Tetragonal CdIn2Ge2 from first principles

This crystal was derived from AgIn2Ge2 (I41/amd; itself made from Li2AgSn2 by substitution) by replacing Ag by Cd.

Structure relaxed by PBE in the program VASP.

Computing times, on virtual CPUs of a shared server
Method | k-points | One run
PBE (VASP) | 7×7×7 | 3 min on 4 CPUs
rSCAN (VASP) | 7×7×7 | 7.5 min on 6 CPUs
One run is the wall time to compute the 10-atom cell from scratch, at fixed geometry with those k-points, plus any analysis of its bands, orbitals and charges, which differs between methods.

A machine-learned potential finds that this structure, once disturbed, distorts and gains at least 88 meV per atom. The density of states is a broadened average over interpolated bands, and can be 20% or more from the value at the Fermi level itself.

The crystal is tetragonal (I41/amd). Its primitive cell in fractional coordinates:
a, b, c = 5.148, 5.148, 10.308 Å; α, β, γ = 104.46°, 75.54°, 90°
Ge 0.8437 0.1563 0.3127
Ge 0.5937 0.9063 0.8127
Ge 0.9063 0.5937 0.1873
Ge 0.1563 0.8437 0.6873
Cd 0.25 0.25 0.5
Cd 0.5 0.5 0
In 0.3229 0.6771 0.3541
In 0.0729 0.4271 0.8541
In 0.4271 0.0729 0.1459
In 0.6771 0.3229 0.6459

In PBE it is unstable against its elements.

Method | Formation energy (eV/atom) | Volume per atom (Å³) | Density of states at E_F (states/eV per atom)
PBE | 0.209 | 25.55 | 0.45

It has no band gap in PBE, and the states at the Fermi level are mainly Ge p and In p. The machine-learned potential PET-OMAD-S has no result, as it relaxes the crystal to another structure.